Li8Ag (I4/mmm)

Li8Ag was derived from Au8Ag (I4/mmm) by replacing Au by Li.

r2SCAN: meta-GGA DFT (VASP), gave the structure
PET-OMAD-S: machine-learned potential, relaxed for itself

Computing times, on virtual CPUs of a shared Intel Xeon server
Method | k-points | One run
r2SCAN (VASP) | 8×8×8 | not given
r2SCAN (GPAW) | 8×8×8 | 5.4 min on 2 CPUs
MGGAC (VASP) | 8×8×8 | not given
PET-OMAD-S | n/a | under 1 s on 1 CPU
One run is the wall time to compute the 9-atom cell from scratch, at fixed geometry with those k-points, plus any analysis of its bands, orbitals and charges, which differs between methods.

The density of states is a broadened average over interpolated bands, and can be 20% or more from the value at the Fermi level itself.

data_Li8Ag
_symmetry_space_group_name_H-M 'I4/mmm'
_symmetry_Int_Tables_number 139
_cell_length_a 8.793
_cell_length_b 8.793
_cell_length_c 4.256
_cell_angle_alpha 90
_cell_angle_beta 90
_cell_angle_gamma 90
loop_
_atom_site_label
_atom_site_fract_x
_atom_site_fract_y
_atom_site_fract_z
Ag1 0 0 0
Li1 0.3419 0.3419 0
Li2 0 0.3234 0

At 0 K, PET-OMAD-S finds no imaginary vibration in a supercell of 72 atoms.

Formation energy (eV/atom): r2SCAN gives −0.054, PET-OMAD-S gives −0.057
Volume per atom (Å³): r2SCAN gives 18.28, PET-OMAD-S gives 18.22
Bulk modulus (GPa): PET-OMAD-S gives 18
Density of states at E_F (states/eV per atom): r2SCAN gives 0.43

It has no band gap in r2SCAN.